Relaxed structures: HfSnO4

In HfSnO4, one O atom in 16 (next to 2 Hf and 1 Sn) was replaced by N, F or Cl. All runs used one cell of 24 atoms, in which the atoms and the lattice relaxed.

N substituting for O (next to 2 Hf and 1 Sn) in HfSnO4 (Cmmm), 1 in 16, spin-polarized, relaxed in PBE (VASP):
{"group": "Imm2", "cell": {"a": 6.894, "b": 12.953, "c": 6.869}, "sites": [["Hf", "4d", 0, 0.1245, 0.498], ["Hf", "4d", 0, 0.3726, 0.5093], ["N", "2b", 0, 0.5, 0.3031], ["O", "2a", 0, 0, 0.3055], ["O", "2a", 0, 0, 0.6931], ["O", "2b", 0, 0.5, 0.6954], ["O", "4d", 0, 0.2461, 0.6961], ["O", "4d", 0, 0.2505, 0.3078], ["O", "8e", 0.196, 0.1241, 0.0014], ["O", "8e", 0.1961, 0.3734, 0.993], ["Sn", "2a", 0, 0, 0.9994], ["Sn", "2b", 0, 0.5, 0.9989], ["Sn", "4d", 0, 0.2501, 0.0023]]}

F substituting for O (next to 2 Hf and 1 Sn) in HfSnO4 (Cmmm), 1 in 16, relaxed in PBE (VASP):
{"group": "Imm2", "cell": {"a": 6.897, "b": 13.01, "c": 6.985}, "sites": [["F", "2b", 0, 0.5, 0.3077], ["Hf", "4d", 0, 0.1223, 0.5007], ["Hf", "4d", 0, 0.3664, 0.5098], ["O", "2a", 0, 0, 0.3087], ["O", "2a", 0, 0, 0.6927], ["O", "2b", 0, 0.5, 0.6773], ["O", "4d", 0, 0.2487, 0.3114], ["O", "4d", 0, 0.2489, 0.6938], ["O", "8e", 0.1949, 0.3753, 0.0007], ["O", "8e", 0.1977, 0.1241, 0.9987], ["Sn", "2a", 0, 0, 0.9998], ["Sn", "2b", 0, 0.5, 0.9738], ["Sn", "4d", 0, 0.2494, 0.0054]]}

Cl substituting for O (next to 2 Hf and 1 Sn) in HfSnO4 (Cmmm), 1 in 16, relaxed in PBE (VASP):
{"group": "Imm2", "cell": {"a": 6.871, "b": 13.159, "c": 7.162}, "sites": [["Cl", "2b", 0, 0.5, 0.2888], ["Hf", "4d", 0, 0.1194, 0.4973], ["Hf", "4d", 0, 0.356, 0.5309], ["O", "2a", 0, 0, 0.3106], ["O", "2a", 0, 0, 0.6879], ["O", "2b", 0, 0.5, 0.666], ["O", "4d", 0, 0.2371, 0.7003], ["O", "4d", 0, 0.2514, 0.3191], ["O", "8e", 0.1935, 0.3759, 0.979], ["O", "8e", 0.1974, 0.1293, 0.0146], ["Sn", "2a", 0, 0, 0.0019], ["Sn", "2b", 0, 0.5, 0.9467], ["Sn", "4d", 0, 0.2506, 0.0142]]}
